Tetragonal Ti2PtSi2 from first principles

This crystal was built from Ti2IrSi2 (P4/mbm) by replacing Ir by Pt.

Method
We optimised the atoms and lattice with plane-wave r2SCAN in our DFT code, keeping the symmetry. We then ran the hybrid HSE06 (our DFT code) on the result. For comparison we relaxed it with PBEsol (our DFT code) and the machine-learned potential PET-OMat-S.

Computing times, on virtual CPUs of a shared AMD EPYC server
Method | k-points | One run
r2SCAN (our DFT code) | 5×5×8 | 39 s on 1 CPU
PBEsol (our DFT code) | 5×5×8 | 19 s on 1 CPU
TPSS (Quantum ESPRESSO) | 5×5×8 | not given
MS-B86bl (VASP) | 5×5×8 | not given
HSE06 (our DFT code) | 5×5×8 | 57 s on 4 CPUs
PET-OMat-S | n/a | under 1 s on 1 CPU
One run is the wall time to compute the 10-atom cell from scratch, at fixed geometry with those k-points, plus any analysis of its bands, orbitals and charges, which differs between methods.

HSE06 tends to make a metal's bands too wide and its moments too large, so a GGA is often nearer to measurement. The density of states is a broadened average over interpolated bands, and can be 20% or more from the value at the Fermi level itself.

Properties
Property | r2SCAN | HSE06 | PBEsol | PET-OMat-S
Formation energy (eV/atom) | −0.945 | n/a | −0.970 | −0.900
Volume per atom (Å³) | 14.69 | n/a | 14.48 | 14.90
Bulk modulus (GPa) | n/a | n/a | 183 | 162
Density of states at E_F (states/eV per atom) | 0.57 | 0.40 | 0.62 | n/a
Shear modulus (GPa) | n/a | n/a | 105 | 90
Debye temperature from elasticity (K) | n/a | n/a | 494 | 459
Highest phonon at Γ (cm⁻¹) | n/a | n/a | 491 | 474

It has no band gap in r2SCAN, and the states at the Fermi level are mainly Ti d. It has none in HSE06 either.

Stability
At 0 K, r2SCAN finds no imaginary vibration in a supercell of 120 atoms.

Structure
The crystal is tetragonal, P4/mbm (No. 127), with a = 6.196 Å, c = 3.827 Å. Its sites are Si 4h (0.132, 0.368, 1/2); Ti 4g (0.333, 0.167, 0); Pt 2b (0, 0, 1/2).